ZrTa3Si4 (Pmm2)

This crystal was built from ZrTi3Si4 (Pmm2; itself made from TiSi by substitution) by replacing Ti by Ta.

How was it computed?
The geometry is from PBE (VASP, 450 eV cutoff) under symmetry constraints. Values from the machine-learned potential PET-OMAD-S follow a separate relaxation.

Computing times, on virtual CPUs of a shared server
Method | k-points | One run
PBE (VASP) | 11×6×9 | 4.8 min on 1 CPU
MS2 (VASP) | 11×6×9 | 15 min on 2 CPUs
PET-OMAD-S | n/a | under 1 s on 1 CPU
One run is the wall time to compute the 8-atom cell from scratch, at fixed geometry with those k-points, plus any analysis of its bands, orbitals and charges, which differs between methods.

A machine-learned potential finds that this structure, once disturbed, distorts and gains at least 28 meV per atom. The density of states is a broadened average over interpolated bands, and can be 20% or more from the value at the Fermi level itself.

What does the calculation predict?
Formation energy (eV/atom): PBE gives −0.302, PET-OMAD-S gives −0.394
Volume per atom (Å³): PBE gives 16.62, PET-OMAD-S gives 16.19
Bulk modulus (GPa): PET-OMAD-S gives 164
Density of states at E_F (states/eV per atom): PBE gives 0.47

It has no band gap in PBE.

What is known of its stability?
At 0 K, PET-OMAD-S finds it unstable, with imaginary vibration in a supercell of 64 atoms (down to 63i cm⁻¹).

Where are the atoms?
The crystal is orthorhombic (Pmm2). Its primitive cell in extended XYZ format, in Å:
8
Lattice="3.431 0 0 0 7.9073 0 0 0 4.9016" pbc="T T T"
Si 0 5.99 3.008
Si 0 1.917 3.008
Si 1.715 1.976 0.471
Si 1.715 5.931 0.471
Ta 0 3.954 4.884
Ta 1.715 0 2.412
Ta 0 0 4.894
Zr 1.715 3.954 2.448